Relaxed structures: ScTaFe4

One point defect at a time was put into ScTaFe4: Ta vacancy; C interstitial; N interstitial. The perfect cell has 24 atoms. Its lattice was held, and the atoms relaxed.

A neutral Ta vacancy in ScTaFe4 (F-43m), 24-atom cell, spin-polarized, relaxed in r2SCAN:
{"group": "P-43m", "cell": {"a": 6.941}, "sites": [["Fe", "4e", 0.3776, 0.3776, 0.3776], ["Fe", "12i", 0.1319, 0.1319, 0.3845], ["Sc", "4e", 0.2266, 0.2266, 0.7734], ["Ta", "3c", 0, 0.5, 0.5]]}

A neutral Ta vacancy in ScTaFe4 (F-43m), 24-atom cell, spin-polarized, relaxed in PBEsol:
{"group": "P-43m", "cell": {"a": 6.784}, "sites": [["Fe", "4e", 0.3778, 0.3778, 0.3778], ["Fe", "12i", 0.1319, 0.1319, 0.3847], ["Sc", "4e", 0.2242, 0.2242, 0.7758], ["Ta", "3c", 0, 0.5, 0.5]]}

A neutral C interstitial in ScTaFe4 (F-43m), 24-atom cell, spin-polarized, relaxed in r2SCAN:
{"group": "R3m", "cell": {"a": 9.816, "c": 12.022}, "sites": [["C", "3a", 0, 0, 0.3783], ["Fe", "3a", 0, 0, 0.6359], ["Fe", "9b", 0.0048, 0.5024, 0.6265], ["Fe", "9b", 0.0837, 0.1674, 0.7949], ["Fe", "9b", 0.1737, 0.0869, 0.4779], ["Fe", "18c", 0.0818, 0.4144, 0.7929], ["Sc", "3a", 0, 0, 0.99], ["Sc", "9b", 0.0183, 0.5092, 0.0054], ["Ta", "3a", 0, 0, 0.2134], ["Ta", "9b", 0.005, 0.5025, 0.2565]]}

A neutral C interstitial in ScTaFe4 (F-43m), 24-atom cell, spin-polarized, relaxed in PBEsol:
{"group": "R3m", "cell": {"a": 9.594, "c": 11.75}, "sites": [["C", "3a", 0, 0, 0.3809], ["Fe", "3a", 0, 0, 0.6366], ["Fe", "9b", 0.0039, 0.5019, 0.6263], ["Fe", "9b", 0.0846, 0.1692, 0.7944], ["Fe", "9b", 0.1753, 0.0876, 0.4796], ["Fe", "18c", 0.081, 0.414, 0.792], ["Sc", "3a", 0, 0, 0.9871], ["Sc", "9b", 0.0212, 0.5106, 0.0066], ["Ta", "3a", 0, 0, 0.2099], ["Ta", "9b", 0.0056, 0.5028, 0.257]]}

A neutral N interstitial in ScTaFe4 (F-43m), 24-atom cell, spin-polarized, relaxed in r2SCAN:
{"group": "R3m", "cell": {"a": 9.816, "c": 12.022}, "sites": [["Fe", "3a", 0, 0, 0.3731], ["Fe", "9b", 0.0868, 0.1737, 0.5325], ["Fe", "9b", 0.1672, 0.0836, 0.2138], ["Fe", "9b", 0.1702, 0.3403, 0.715], ["Fe", "18c", 0.0008, 0.2513, 0.8813], ["N", "3a", 0, 0, 0.6303], ["Sc", "3a", 0, 0, 0.017], ["Sc", "9b", 0.1736, 0.3473, 0.337], ["Ta", "3a", 0, 0, 0.7893], ["Ta", "9b", 0.1686, 0.3371, 0.0858]]}

A neutral N interstitial in ScTaFe4 (F-43m), 24-atom cell, spin-polarized, relaxed in PBEsol:
{"group": "R3m", "cell": {"a": 9.594, "c": 11.75}, "sites": [["Fe", "3a", 0, 0, 0.3725], ["Fe", "9b", 0.0875, 0.1749, 0.532], ["Fe", "9b", 0.169, 0.0845, 0.2145], ["Fe", "9b", 0.17, 0.3399, 0.7152], ["Fe", "18c", 0.0004, 0.2518, 0.8821], ["N", "3a", 0, 0, 0.6264], ["Sc", "3a", 0, 0, 0.0201], ["Sc", "9b", 0.1751, 0.3502, 0.3353], ["Ta", "3a", 0, 0, 0.7924], ["Ta", "9b", 0.1692, 0.3385, 0.0849]]}
